Tetragonal In5N2P2Sb from first principles

The starting structure is that of InP (F-43m), with 2/5 of the P replaced by N and 1/5 of the P replaced by Sb in one ordered arrangement.

Method
We optimised the atoms and lattice with plane-wave PBEsol in our DFT code, keeping the symmetry. For comparison we relaxed it with the machine-learned potential PET-OMAD-S.

Computing times, on virtual CPUs of a shared AMD EPYC server
Method | k-points | One run
PBEsol (our DFT code) | 7×7×7 | 61 s on 1 CPU
r2SCAN (VASP) | 7×7×7 | not given
HSE06 (our DFT code) | 7×7×7 | 80 s on 12 CPUs
HISS (our DFT code) | 7×7×7 | 72 s on 12 CPUs
PET-OMAD-S | n/a | under 1 s on 1 CPU
One run is the wall time to compute the 10-atom cell from scratch, at fixed geometry with those k-points, plus any analysis of its bands, orbitals and charges, which differs between methods.

The formation energy's elemental references include orthorhombic P. The density of states is a broadened average over interpolated bands, and can be 20% or more from the value at the Fermi level itself.

Properties
Property | Method and value
Formation energy (eV/atom) | PBEsol gives 0.093, PET-OMAD-S gives 0.072
Volume per atom (Å³) | PBEsol gives 22.49, PET-OMAD-S gives 22.46
Bulk modulus (GPa) | PBEsol gives 75, PET-OMAD-S gives 76
Density of states at E_F (states/eV per atom) | PBEsol gives 0.15
Shear modulus (GPa) | PBEsol gives 26, PET-OMAD-S gives 26
Debye temperature from elasticity (K) | PBEsol gives 250, PET-OMAD-S gives 250
Highest phonon at Γ (cm⁻¹) | PBEsol gives 433, PET-OMAD-S gives 426

It has no band gap in PBEsol. It has none in HSE06 or HISS either. With 10×10×10 k-points in place of 7×7×7, PBEsol gives a density of states at E_F of 0.20 states/eV per atom.

Stability
At 0 K, PBEsol finds no imaginary vibration at the zone centre. In PBEsol it is unstable against its elements.

Structure
The crystal is tetragonal, I-4m2 (No. 119), with a = 3.917 Å, c = 29.313 Å. Its sites are N 4f (1/2, 0, 0.1446); P 4f (0, 1/2, 0.0531); In 4e (0, 0, 0.1064), 4e (0, 0, 0.3199), 2b (0, 0, 1/2); Sb 2c (0, 1/2, 1/4).